Relaxed structures: In2SeS

In In2SeS at 2 GPa, every In atom was replaced by Al or Ga. Each began in the structure of In2SeS, and the atoms and the lattice relaxed at 2 GPa within its symmetry.

Al2SeS (Pmn21), at 2 GPa, relaxed in PBE (VASP):
{"group": "Pmn2_1", "cell": {"a": 3.699, "b": 5.458, "c": 9.472}, "sites": [["Al", "2a", 0, 0.6764, 0.8702], ["Al", "2a", 0, 0.8507, 0.1236], ["S", "2a", 0, 0.9051, 0.666], ["Se", "2a", 0, 0.605, 0.3401]]}

Ga2SeS (Pmn21), at 2 GPa, relaxed in PBE (VASP):
{"group": "Pmn2_1", "cell": {"a": 3.759, "b": 4.717, "c": 9.847}, "sites": [["Ga", "2a", 0, 0.6616, 0.881], ["Ga", "2a", 0, 0.8696, 0.1144], ["S", "2a", 0, 0.8334, 0.6578], ["Se", "2a", 0, 0.6727, 0.3468]]}
